Relaxed structures: Ga7N3As4

One point defect at a time was put into Ga7N3As4: Ga vacancy (site 1 of 3); Ga vacancy (site 3 of 3). The perfect cell has 42 atoms. Its lattice was held, and the atoms relaxed.

Ga7N3As4 (R3), relaxed in r2SCAN+D3(BJ)-ATM:
{"group": "R3", "cell": {"a": 9.571, "c": 8.902}, "sites": [["As", "3a", 0, 0, 0.7172], ["As", "9b", 0.141, 0.7213, 0.7599], ["Ga", "3a", 0, 0, 0.9832], ["Ga", "9b", 0.0139, 0.2491, 0.643], ["Ga", "9b", 0.1596, 0.7007, 0.0285], ["N", "9b", 0.0354, 0.2269, 0.4185]]}

A neutral Ga vacancy (site 1 of 3) in Ga7N3As4 (R3), 42-atom cell, spin-polarized, relaxed in r2SCAN:
{"group": "P3", "cell": {"a": 9.601, "c": 8.937}, "sites": [["As", "1a", 0, 0, 0.7511], ["As", "1b", "1/3", "2/3", 0.0534], ["As", "1c", "2/3", "1/3", 0.3861], ["As", "3d", 0.0428, 0.1983, 0.0841], ["As", "3d", 0.0862, 0.4714, 0.423], ["As", "3d", 0.4186, 0.1404, 0.7601], ["Ga", "1b", "1/3", "2/3", 0.318], ["Ga", "1c", "2/3", "1/3", 0.653], ["Ga", "3d", 0.0335, 0.2042, 0.3577], ["Ga", "3d", 0.098, 0.6902, 0.9739], ["Ga", "3d", 0.1249, 0.4932, 0.6944], ["Ga", "3d", 0.2381, 0.2263, 0.6459], ["Ga", "3d", 0.4314, 0.3479, 0.3114], ["Ga", "3d", 0.4527, 0.161, 0.0285], ["N", "3d", 0.1426, 0.7031, 0.7506], ["N", "3d", 0.226, 0.1907, 0.4202], ["N", "3d", 0.4771, 0.3751, 0.0854]]}

A neutral Ga vacancy (site 1 of 3) in Ga7N3As4 (R3), 42-atom cell, spin-polarized, relaxed in PBEsol (doubtful):
{"group": "P3", "cell": {"a": 9.586, "c": 8.919}, "sites": [["As", "1a", 0, 0, 0.7579], ["As", "1b", "1/3", "2/3", 0.3848], ["As", "1c", "2/3", "1/3", 0.052], ["As", "3d", 0.1403, 0.7231, 0.7616], ["As", "3d", 0.1929, 0.1515, 0.0801], ["As", "3d", 0.4706, 0.3857, 0.4233], ["Ga", "1b", "1/3", "2/3", 0.6526], ["Ga", "1c", "2/3", "1/3", 0.3178], ["Ga", "3d", 0.0103, 0.2373, 0.6455], ["Ga", "3d", 0.0827, 0.4295, 0.3115], ["Ga", "3d", 0.1606, 0.7072, 0.0307], ["Ga", "3d", 0.2036, 0.1709, 0.3555], ["Ga", "3d", 0.4066, 0.0973, 0.9736], ["Ga", "3d", 0.493, 0.3677, 0.6951], ["N", "3d", 0.0344, 0.2248, 0.4204], ["N", "3d", 0.1016, 0.4764, 0.0862], ["N", "3d", 0.4395, 0.1422, 0.7505]]}

A neutral Ga vacancy (site 1 of 3) in Ga7N3As4 (R3), 42-atom cell, spin-polarized, relaxed in r2SCAN+D3(BJ)-ATM:
{"group": "P3", "cell": {"a": 9.571, "c": 8.902}, "sites": [["As", "1a", 0, 0, 0.7517], ["As", "1b", "1/3", "2/3", 0.053], ["As", "1c", "2/3", "1/3", 0.3857], ["As", "3d", 0.0428, 0.1982, 0.083], ["As", "3d", 0.0859, 0.4714, 0.4231], ["As", "3d", 0.4185, 0.1404, 0.7604], ["Ga", "1b", "1/3", "2/3", 0.3179], ["Ga", "1c", "2/3", "1/3", 0.6527], ["Ga", "3d", 0.0334, 0.2044, 0.357], ["Ga", "3d", 0.0979, 0.6905, 0.9741], ["Ga", "3d", 0.1249, 0.493, 0.6946], ["Ga", "3d", 0.2385, 0.2266, 0.6462], ["Ga", "3d", 0.431, 0.3478, 0.3115], ["Ga", "3d", 0.4526, 0.1604, 0.0291], ["N", "3d", 0.1424, 0.703, 0.7507], ["N", "3d", 0.2256, 0.1904, 0.4202], ["N", "3d", 0.4767, 0.3748, 0.0856]]}

A neutral Ga vacancy (site 3 of 3) in Ga7N3As4 (R3), 42-atom cell, relaxed in r2SCAN (doubtful: the result may have an error that comes from the set-up or the analysis):
41
Lattice="0 0 -8.9369 4.8006 -8.3149 0 -9.6013 0 0" pbc="T T T"
Ga -5.845 -4.844 -8.753
Ga -2.513 -2.644 -8.746
Ga -6.018 -0.796 -8.721
Ga 0.024 -0.117 -8.658
N -3.087 -2.533 -6.922
As 1.375 -7.044 -6.77
As -2.17 -6.044 -6.792
As 0.661 -3.26 -6.814
N -5.572 -4.701 -6.733
N -6.027 -1.157 -6.727
Ga -6.59 -3.03 -6.281
As -0.041 -0.902 -6.327
Ga -3.652 -4.201 -6.235
Ga -4.098 -1.073 -6.236
Ga -2.575 -8.292 -5.792
Ga -0.123 -5.346 -5.784
Ga 3.322 -6.183 -5.667
As -6.892 -3.215 -3.869
N -2.765 -8 -3.758
N 3.599 -6.723 -3.797
As -3.277 -4.359 -3.821
As -4.078 -0.703 -3.823
As 0.003 -5.489 -3.423
N -0.614 -1.804 -3.393
Ga -4.079 -6.569 -3.223
Ga -8.374 -1.407 -3.199
Ga -1.755 -0.301 -3.246
Ga -4.771 -2.778 -2.918
Ga -1.024 -7.599 -2.804
Ga 2.332 -5.392 -2.778
Ga -1.209 -3.497 -2.725
N -0.724 -7.404 -0.773
As -4.156 -6.348 -0.774
N 2.012 -5.222 -0.772
As -8.07 -1.576 -0.831
As -2.104 -0.421 -0.805
N -1.258 -3.949 -0.726
As -4.839 -2.764 -0.556
Ga 1.173 -6.955 -0.265
Ga -1.831 -5.818 -0.253
Ga 0.687 -3.764 -0.276

A neutral Ga vacancy (site 3 of 3) in Ga7N3As4 (R3), 42-atom cell, relaxed in PBEsol (doubtful: the result may have an error that comes from the set-up or the analysis):
41
Lattice="0 0 -8.9195 4.7931 -8.3019 0 -9.5862 0 0" pbc="T T T"
Ga -5.841 -4.835 -8.732
Ga -2.493 -2.639 -8.728
Ga -6.009 -0.775 -8.693
Ga 0.026 -0.113 -8.599
N -3.067 -2.525 -6.904
As 1.367 -7.037 -6.762
As -2.169 -6.044 -6.787
As 0.65 -3.257 -6.801
N -5.562 -4.693 -6.725
N -6.023 -1.148 -6.71
Ga -6.582 -3.022 -6.284
As -0.08 -0.916 -6.27
Ga -3.649 -4.197 -6.231
Ga -4.093 -1.074 -6.224
Ga -2.587 -8.285 -5.779
Ga -0.124 -5.339 -5.76
Ga 3.32 -6.177 -5.663
As -6.888 -3.221 -3.87
N -2.76 -7.989 -3.754
N 3.6 -6.713 -3.792
As -3.257 -4.358 -3.818
As -4.072 -0.695 -3.813
As 0.004 -5.482 -3.396
N -0.613 -1.798 -3.419
Ga -1.748 -0.291 -3.251
Ga -4.067 -6.563 -3.217
Ga -8.36 -1.407 -3.201
Ga -4.763 -2.779 -2.908
Ga -1.034 -7.592 -2.793
Ga 2.344 -5.397 -2.772
Ga -1.203 -3.478 -2.719
N -0.727 -7.388 -0.775
As -4.152 -6.339 -0.771
N 2.013 -5.217 -0.771
As -8.055 -1.567 -0.826
As -2.092 -0.42 -0.812
N -1.251 -3.935 -0.73
As -4.831 -2.75 -0.54
Ga 1.167 -6.947 -0.276
Ga -1.826 -5.798 -0.266
Ga 0.694 -3.763 -0.285

A neutral Ga vacancy (site 3 of 3) in Ga7N3As4 (R3), 42-atom cell, relaxed in r2SCAN+D3(BJ)-ATM (doubtful: the result may have an error that comes from the set-up or the analysis):
41
Lattice="0 0 -8.9018 4.7855 -8.2888 0 -9.571 0 0" pbc="T T T"
Ga -5.827 -4.828 -8.718
Ga -2.5 -2.635 -8.712
Ga -5.999 -0.792 -8.686
Ga 0.021 -0.112 -8.617
N -3.066 -2.521 -6.888
As -2.166 -6.029 -6.766
As 0.651 -3.246 -6.782
As 1.37 -7.021 -6.746
N -5.554 -4.687 -6.708
N -6.01 -1.152 -6.699
Ga -6.573 -3.02 -6.257
As -0.053 -0.895 -6.293
Ga -3.639 -4.187 -6.21
Ga -4.084 -1.068 -6.211
Ga -2.57 -8.265 -5.769
Ga -0.124 -5.33 -5.76
Ga 3.316 -6.17 -5.65
As -6.87 -3.207 -3.852
N 3.589 -6.703 -3.784
As -3.264 -4.348 -3.806
As -4.065 -0.699 -3.808
N -2.755 -7.975 -3.744
As 0.006 -5.475 -3.406
N -0.612 -1.801 -3.393
Ga -4.065 -6.55 -3.21
Ga -8.347 -1.405 -3.188
Ga -1.75 -0.3 -3.239
Ga -4.754 -2.769 -2.904
Ga -1.022 -7.576 -2.792
Ga 2.329 -5.378 -2.768
Ga -1.205 -3.488 -2.717
N -0.723 -7.381 -0.771
As -4.144 -6.326 -0.772
N 2.007 -5.205 -0.768
As -8.046 -1.568 -0.824
As -2.097 -0.42 -0.806
N -1.252 -3.936 -0.724
As -4.821 -2.754 -0.549
Ga 1.168 -6.934 -0.267
Ga -1.827 -5.797 -0.254
Ga 0.686 -3.752 -0.274
